Relaxed structures: MnGaGe

In MnGaGe, one Mn atom in 8 was replaced by Ti, V or Cr. All runs used one cell of 24 atoms, in which the atoms and the lattice relaxed.

Ti substituting for Mn in MnGaGe (P4/nmm), 1 in 8, spin-polarized, relaxed in PBEsol:
{"group": "I-4m2", "cell": {"a": 7.778, "c": 11.74}, "sites": [["Ga", "8i", 0, 0.2512, 0.3538], ["Ga", "8i", 0, 0.2539, 0.8493], ["Ge", "8i", 0, 0.249, 0.638], ["Ge", "8i", 0, 0.2521, 0.1429], ["Mn", "2b", 0, 0, 0.5], ["Mn", "4f", 0, 0.5, 0.0003], ["Mn", "8g", 0.2475, 0.2475, 0.5], ["Ti", "2a", 0, 0, 0]]}

V substituting for Mn in MnGaGe (P4/nmm), 1 in 8, spin-polarized, relaxed in PBEsol:
{"group": "I-4m2", "cell": {"a": 7.787, "c": 11.63}, "sites": [["Ga", "8i", 0, 0.2512, 0.351], ["Ga", "8i", 0, 0.2513, 0.854], ["Ge", "8i", 0, 0.2495, 0.1377], ["Ge", "8i", 0, 0.2495, 0.6408], ["Mn", "2b", 0, 0, 0.5], ["Mn", "4f", 0, 0.5, 0.5002], ["Mn", "8g", 0.2425, 0.2425, 0.5], ["V", "2a", 0, 0, 0]]}

Cr substituting for Mn in MnGaGe (P4/nmm), 1 in 8, spin-polarized, relaxed in PBEsol:
{"group": "I-4m2", "cell": {"a": 7.764, "c": 11.564}, "sites": [["Cr", "2a", 0, 0, 0], ["Ga", "8i", 0, 0.2503, 0.3518], ["Ga", "8i", 0, 0.2503, 0.8544], ["Ge", "8i", 0, 0.2494, 0.1375], ["Ge", "8i", 0, 0.2497, 0.6401], ["Mn", "2b", 0, 0, 0.5], ["Mn", "4f", 0, 0.5, 0.5], ["Mn", "8g", 0.2454, 0.2454, 0.5]]}
